Relaxed structures: Fe4O5

In Fe4O5, every Fe atom was replaced by Ru or Os. Each began in the structure of Fe4O5, and the atoms and the lattice relaxed within its symmetry.

Fe4O5 (Cmcm), spin-polarized, not the ground state, unstable to distortion according to a learned potential, relaxed in r2SCAN:
{"group": "Cmcm", "cell": {"a": 2.885, "b": 9.79, "c": 12.581}, "sites": [["Fe", "4a", 0, 0, 0], ["Fe", "4c", 0, 0.4942, 0.25], ["Fe", "8f", 0, 0.2576, 0.1177], ["O", "4c", 0, 0.1487, 0.25], ["O", "8f", 0, 0.0937, 0.6453], ["O", "8f", 0, 0.3602, 0.543]]}

Fe4O5 (Cmcm), spin-polarized, not the ground state, unstable to distortion according to a learned potential, relaxed in r2SCAN+rVV10:
{"group": "Cmcm", "cell": {"a": 2.878, "b": 9.763, "c": 12.537}, "sites": [["Fe", "4a", 0, 0, 0], ["Fe", "4c", 0, 0.4947, 0.25], ["Fe", "8f", 0, 0.258, 0.1177], ["O", "4c", 0, 0.1492, 0.25], ["O", "8f", 0, 0.0934, 0.6453], ["O", "8f", 0, 0.3601, 0.5433]]}

Fe4O5 (Cmcm), spin-polarized, not the ground state, unstable to distortion according to a learned potential, relaxed in HSE06:
{"group": "Cmcm", "cell": {"a": 2.906, "b": 9.774, "c": 12.585}, "sites": [["Fe", "4a", 0, 0, 0], ["Fe", "4c", 0, 0.4995, 0.25], ["Fe", "8f", 0, 0.2582, 0.117], ["O", "4c", 0, 0.1563, 0.25], ["O", "8f", 0, 0.0936, 0.6423], ["O", "8f", 0, 0.3601, 0.5426]]}

Fe4O5 (Cmcm), spin-polarized, not the ground state, unstable to distortion according to a learned potential, relaxed in HSE12s:
{"group": "Cmcm", "cell": {"a": 2.911, "b": 9.753, "c": 12.553}, "sites": [["Fe", "4a", 0, 0, 0], ["Fe", "4c", 0, 0.4897, 0.75], ["Fe", "8f", 0, 0.2623, 0.1155], ["O", "4c", 0, 0.1639, 0.25], ["O", "8f", 0, 0.0918, 0.6416], ["O", "8f", 0, 0.3619, 0.5402]]}

Ru4O5 (Cmcm), unstable to distortion according to a learned potential, relaxed in PBEsol:
{"group": "Cmcm", "cell": {"a": 3.208, "b": 8.818, "c": 13.103}, "sites": [["O", "4c", 0, 0.1433, 0.25], ["O", "8f", 0, 0.1166, 0.6401], ["O", "8f", 0, 0.3597, 0.5187], ["Ru", "4a", 0, 0, 0], ["Ru", "4c", 0, 0.4853, 0.75], ["Ru", "8f", 0, 0.2468, 0.116]]}

Ru4O5 (Cmcm), unstable to distortion according to a learned potential, relaxed in r2SCAN+rVV10:
{"group": "Cmcm", "cell": {"a": 3.214, "b": 8.898, "c": 13.05}, "sites": [["O", "4c", 0, 0.1426, 0.25], ["O", "8f", 0, 0.118, 0.6415], ["O", "8f", 0, 0.3598, 0.5226], ["Ru", "4a", 0, 0, 0], ["Ru", "4c", 0, 0.4865, 0.75], ["Ru", "8f", 0, 0.2483, 0.1143]]}

Ru4O5 (Cmcm), unstable to distortion according to a learned potential, relaxed in HSE06:
{"group": "Cmcm", "cell": {"a": 3.194, "b": 8.956, "c": 13.132}, "sites": [["O", "4c", 0, 0.1509, 0.25], ["O", "8f", 0, 0.1201, 0.6387], ["O", "8f", 0, 0.3616, 0.5243], ["Ru", "4a", 0, 0, 0], ["Ru", "4c", 0, 0.4695, 0.75], ["Ru", "8f", 0, 0.2489, 0.1113]]}

Ru4O5 (Cmcm), unstable to distortion according to a learned potential, relaxed in HSE12s:
{"group": "Cmcm", "cell": {"a": 3.182, "b": 9.03, "c": 13.017}, "sites": [["O", "4c", 0, 0.1471, 0.25], ["O", "8f", 0, 0.1213, 0.638], ["O", "8f", 0, 0.3637, 0.5267], ["Ru", "4a", 0, 0, 0], ["Ru", "4c", 0, 0.474, 0.75], ["Ru", "8f", 0, 0.2481, 0.1095]]}

Os4O5 (Cmcm), unstable to distortion according to a learned potential, relaxed in PBEsol:
{"group": "Cmcm", "cell": {"a": 3.624, "b": 7.805, "c": 15.239}, "sites": [["O", "4c", 0, 0.0303, 0.25], ["O", "8f", 0, 0.3018, 0.6353], ["O", "8f", 0, 0.3883, 0.0439], ["Os", "4a", 0, 0, 0], ["Os", "4c", 0, 0.4284, 0.25], ["Os", "8f", 0, 0.2164, 0.136]]}

Os4O5 (Cmcm), unstable to distortion according to a learned potential, relaxed in r2SCAN+rVV10:
{"group": "Cmcm", "cell": {"a": 3.63, "b": 7.832, "c": 15.19}, "sites": [["O", "4c", 0, 0.0272, 0.25], ["O", "8f", 0, 0.3028, 0.6352], ["O", "8f", 0, 0.3875, 0.0443], ["Os", "4a", 0, 0, 0], ["Os", "4c", 0, 0.4256, 0.25], ["Os", "8f", 0, 0.2153, 0.1359]]}

Os4O5 (Cmcm), unstable to distortion according to a learned potential, relaxed in HSE06:
{"group": "Cmcm", "cell": {"a": 3.605, "b": 7.884, "c": 15.24}, "sites": [["O", "4c", 0, 0.0291, 0.25], ["O", "8f", 0, 0.3, 0.6347], ["O", "8f", 0, 0.3903, 0.0453], ["Os", "4a", 0, 0, 0], ["Os", "4c", 0, 0.4253, 0.25], ["Os", "8f", 0, 0.2197, 0.1364]]}

Os4O5 (Cmcm), unstable to distortion according to a learned potential, relaxed in HSE12s:
{"group": "Cmcm", "cell": {"a": 3.588, "b": 7.87, "c": 15.183}, "sites": [["O", "4c", 0, 0.033, 0.25], ["O", "8f", 0, 0.2984, 0.6351], ["O", "8f", 0, 0.3908, 0.0456], ["Os", "4a", 0, 0, 0], ["Os", "4c", 0, 0.4279, 0.25], ["Os", "8f", 0, 0.2203, 0.1369]]}

Os4O5 (Cmcm), held on the lattice of Fe4O5, relaxed in r2SCAN:
{"group": "Cmcm", "cell": {"a": 2.885, "b": 9.789, "c": 12.582}, "sites": [["O", "4c", 0, 0.1307, 0.25], ["O", "8f", 0, 0.0541, 0.6483], ["O", "8f", 0, 0.3545, 0.0055], ["Os", "4a", 0, 0, 0], ["Os", "4c", 0, 0.4101, 0.25], ["Os", "8f", 0, 0.2223, 0.1254]]}

Os4O5 (Cmcm), held on the lattice of Fe4O5, relaxed in PBEsol:
{"group": "Cmcm", "cell": {"a": 2.802, "b": 9.548, "c": 12.458}, "sites": [["O", "4c", 0, 0.1022, 0.25], ["O", "8f", 0, 0.0765, 0.6408], ["O", "8f", 0, 0.3484, 0.0027], ["Os", "4a", 0, 0, 0], ["Os", "4c", 0, 0.4164, 0.25], ["Os", "8f", 0, 0.2162, 0.1272]]}

Os4O5 (Cmcm), held on the lattice of Fe4O5, relaxed in r2SCAN+rVV10:
{"group": "Cmcm", "cell": {"a": 2.879, "b": 9.762, "c": 12.534}, "sites": [["O", "4c", 0, 0.1154, 0.25], ["O", "8f", 0, 0.0672, 0.6444], ["O", "8f", 0, 0.352, 0.0011], ["Os", "4a", 0, 0, 0], ["Os", "4c", 0, 0.411, 0.25], ["Os", "8f", 0, 0.2191, 0.1256]]}

Os4O5 (Cmcm), held on the lattice of Fe4O5, relaxed in HSE06:
{"group": "Cmcm", "cell": {"a": 2.904, "b": 9.776, "c": 12.589}, "sites": [["O", "4c", 0, 0.1447, 0.25], ["O", "8f", 0, 0.0442, 0.6521], ["O", "8f", 0, 0.3574, 0.0075], ["Os", "4a", 0, 0, 0], ["Os", "4c", 0, 0.4134, 0.25], ["Os", "8f", 0, 0.2262, 0.1255]]}

Os4O5 (Cmcm), held on the lattice of Fe4O5, relaxed in HSE12s:
{"group": "Cmcm", "cell": {"a": 2.911, "b": 9.753, "c": 12.55}, "sites": [["O", "4c", 0, 0.1475, 0.25], ["O", "8f", 0, 0.0429, 0.6531], ["O", "8f", 0, 0.3579, 0.0073], ["Os", "4a", 0, 0, 0], ["Os", "4c", 0, 0.4152, 0.25], ["Os", "8f", 0, 0.227, 0.1252]]}
